Relaxed structures: Nb8Ru

A uniaxial stress strained Nb8Ru along [100]. Positive strain is tensile. The atoms and the rest of the lattice relaxed, so that the only stress is the imposed one.

Nb8Ru (I4/mmm), relaxed in PBEsol (GPAW):
{"group": "I4/mmm", "cell": {"a": 9.693, "c": 3.238}, "sites": [["Nb", "8h", 0.1629, 0.1629, 0.5], ["Nb", "8i", 0, 0.3306, 0], ["Ru", "2a", 0, 0, 0]]}

Nb8Ru (I4/mmm), -1% uniaxial strain along [100], relaxed in r2SCAN (VASP):
{"group": "Immm", "cell": {"a": 3.281, "b": 9.685, "c": 9.808}, "sites": [["Nb", "4g", 0, 0.3309, 0], ["Nb", "4i", 0, 0, 0.3308], ["Nb", "8l", 0, 0.3369, 0.3374], ["Ru", "2a", 0, 0, 0]]}

Nb8Ru (I4/mmm), -1% uniaxial strain along [100], relaxed in PBEsol (GPAW):
{"group": "Immm", "cell": {"a": 3.25, "b": 9.596, "c": 9.721}, "sites": [["Nb", "4g", 0, 0.3307, 0], ["Nb", "4i", 0, 0, 0.3306], ["Nb", "8l", 0, 0.3367, 0.3372], ["Ru", "2a", 0, 0, 0]]}

Nb8Ru (I4/mmm), -0.5% uniaxial strain along [100], relaxed in r2SCAN (VASP):
{"group": "Immm", "cell": {"a": 3.274, "b": 9.734, "c": 9.795}, "sites": [["Nb", "4g", 0, 0.3308, 0], ["Nb", "4i", 0, 0, 0.3307], ["Nb", "8l", 0, 0.3371, 0.3374], ["Ru", "2a", 0, 0, 0]]}

Nb8Ru (I4/mmm), -0.5% uniaxial strain along [100], relaxed in PBEsol (GPAW):
{"group": "Immm", "cell": {"a": 3.244, "b": 9.644, "c": 9.707}, "sites": [["Nb", "4g", 0, 0.3306, 0], ["Nb", "4i", 0, 0, 0.3306], ["Nb", "8l", 0, 0.3369, 0.3371], ["Ru", "2a", 0, 0, 0]]}

Nb8Ru (I4/mmm), +0.5% uniaxial strain along [100], relaxed in r2SCAN (VASP):
{"group": "Immm", "cell": {"a": 3.26, "b": 9.771, "c": 9.832}, "sites": [["Nb", "4g", 0, 0.3307, 0], ["Nb", "4i", 0, 0, 0.3306], ["Nb", "8l", 0, 0.3372, 0.3375], ["Ru", "2a", 0, 0, 0]]}

Nb8Ru (I4/mmm), +0.5% uniaxial strain along [100], relaxed in PBEsol (GPAW):
{"group": "Immm", "cell": {"a": 3.232, "b": 9.679, "c": 9.741}, "sites": [["Nb", "4g", 0, 0.3306, 0], ["Nb", "4i", 0, 0, 0.3306], ["Nb", "8l", 0, 0.337, 0.3372], ["Ru", "2a", 0, 0, 0]]}

Nb8Ru (I4/mmm), +1% uniaxial strain along [100], relaxed in r2SCAN (VASP):
{"group": "Immm", "cell": {"a": 3.253, "b": 9.758, "c": 9.881}, "sites": [["Nb", "4g", 0, 0.3307, 0], ["Nb", "4i", 0, 0, 0.3305], ["Nb", "8l", 0, 0.3372, 0.3377], ["Ru", "2a", 0, 0, 0]]}

Nb8Ru (I4/mmm), +1% uniaxial strain along [100], relaxed in PBEsol (GPAW):
{"group": "Immm", "cell": {"a": 3.226, "b": 9.666, "c": 9.79}, "sites": [["Nb", "4g", 0, 0.3306, 0], ["Nb", "4i", 0, 0, 0.3305], ["Nb", "8l", 0, 0.3369, 0.3374], ["Ru", "2a", 0, 0, 0]]}

Nb8Ru (I4/mmm), +1% uniaxial strain along [100], other dimensions held, relaxed in r2SCAN (VASP):
{"group": "Immm", "cell": {"a": 3.267, "b": 9.783, "c": 9.881}, "sites": [["Nb", "4g", 0, 0.3307, 0], ["Nb", "4i", 0, 0, 0.3305], ["Nb", "8l", 0, 0.3372, 0.3377], ["Ru", "2a", 0, 0, 0]]}

Nb8Ru (I4/mmm), +1% uniaxial strain along [100], other dimensions held, relaxed in PBEsol (GPAW):
{"group": "Immm", "cell": {"a": 3.238, "b": 9.693, "c": 9.79}, "sites": [["Nb", "4g", 0, 0.3306, 0], ["Nb", "4i", 0, 0, 0.3305], ["Nb", "8l", 0, 0.337, 0.3374], ["Ru", "2a", 0, 0, 0]]}
